Relaxed structures: Mg2ZrRh4Ge

In Mg2ZrRh4Ge, one Zr atom in 4 was replaced by Nb or Hf. All runs used one cell of 32 atoms, in which the atoms and the lattice relaxed.

Mg2ZrRh4Ge (P4/mmm), relaxed in MS1 (VASP):
{"group": "P4/mmm", "cell": {"a": 4.311, "c": 6.409}, "sites": [["Ge", "1c", 0.5, 0.5, 0], ["Mg", "1a", 0, 0, 0], ["Mg", "1d", 0.5, 0.5, 0.5], ["Rh", "4i", 0, 0.5, 0.2348], ["Zr", "1b", 0, 0, 0.5]]}

Nb substituting for Zr in Mg2ZrRh4Ge (P4/mmm), 1 in 4, relaxed in r2SCAN (VASP):
{"group": "I4/mmm", "cell": {"a": 8.639, "c": 12.758}, "sites": [["Ge", "8f", 0.25, 0.25, 0.25], ["Mg", "4d", 0, 0.5, 0.25], ["Mg", "4e", 0, 0, 0.2497], ["Mg", "8h", 0.2499, 0.2499, 0], ["Nb", "2a", 0, 0, 0], ["Rh", "16n", 0, 0.2461, 0.1292], ["Rh", "16n", 0, 0.2505, 0.3668], ["Zr", "2b", 0, 0, 0.5], ["Zr", "4c", 0, 0.5, 0]]}

Nb substituting for Zr in Mg2ZrRh4Ge (P4/mmm), 1 in 4, relaxed in PBEsol (VASP):
{"group": "I4/mmm", "cell": {"a": 8.599, "c": 12.712}, "sites": [["Ge", "8f", 0.25, 0.25, 0.25], ["Mg", "4d", 0, 0.5, 0.25], ["Mg", "4e", 0, 0, 0.2498], ["Mg", "8h", 0.2499, 0.2499, 0.5], ["Nb", "2a", 0, 0, 0], ["Rh", "16n", 0, 0.2461, 0.129], ["Rh", "16n", 0, 0.2505, 0.367], ["Zr", "2b", 0, 0, 0.5], ["Zr", "4c", 0, 0.5, 0]]}

Nb substituting for Zr in Mg2ZrRh4Ge (P4/mmm), 1 in 4, relaxed in MS1 (VASP):
{"group": "I4/mmm", "cell": {"a": 8.588, "c": 12.834}, "sites": [["Ge", "8f", 0.25, 0.25, 0.25], ["Mg", "4d", 0, 0.5, 0.25], ["Mg", "4e", 0, 0, 0.2497], ["Mg", "8h", 0.25, 0.25, 0.5], ["Nb", "2a", 0, 0, 0], ["Rh", "16n", 0, 0.2462, 0.1297], ["Rh", "16n", 0, 0.2505, 0.3664], ["Zr", "2b", 0, 0, 0.5], ["Zr", "4c", 0, 0.5, 0]]}

Hf substituting for Zr in Mg2ZrRh4Ge (P4/mmm), 1 in 4, relaxed in r2SCAN (VASP):
{"group": "I4/mmm", "cell": {"a": 8.646, "c": 12.782}, "sites": [["Ge", "8f", 0.25, 0.25, 0.25], ["Hf", "2a", 0, 0, 0], ["Mg", "4d", 0, 0.5, 0.25], ["Mg", "4e", 0, 0, 0.2495], ["Mg", "8h", 0.2499, 0.2499, 0], ["Rh", "16n", 0, 0.2492, 0.1311], ["Rh", "16n", 0, 0.25, 0.3675], ["Zr", "2b", 0, 0, 0.5], ["Zr", "4c", 0, 0.5, 0]]}

Hf substituting for Zr in Mg2ZrRh4Ge (P4/mmm), 1 in 4, relaxed in PBEsol (VASP):
{"group": "I4/mmm", "cell": {"a": 8.609, "c": 12.73}, "sites": [["Ge", "8f", 0.25, 0.25, 0.25], ["Hf", "2a", 0, 0, 0], ["Mg", "4d", 0, 0.5, 0.25], ["Mg", "4e", 0, 0, 0.2496], ["Mg", "8h", 0.25, 0.25, 0], ["Rh", "16n", 0, 0.2494, 0.1311], ["Rh", "16n", 0, 0.25, 0.3678], ["Zr", "2b", 0, 0, 0.5], ["Zr", "4c", 0, 0.5, 0]]}

Hf substituting for Zr in Mg2ZrRh4Ge (P4/mmm), 1 in 4, relaxed in MS1 (VASP):
{"group": "I4/mmm", "cell": {"a": 8.619, "c": 12.785}, "sites": [["Ge", "8f", 0.25, 0.25, 0.25], ["Hf", "2a", 0, 0, 0], ["Mg", "4d", 0, 0.5, 0.25], ["Mg", "4e", 0, 0, 0.2495], ["Mg", "8h", 0.2499, 0.2499, 0], ["Rh", "16n", 0, 0.2492, 0.1315], ["Rh", "16n", 0, 0.25, 0.3672], ["Zr", "2b", 0, 0, 0.5], ["Zr", "4c", 0, 0.5, 0]]}
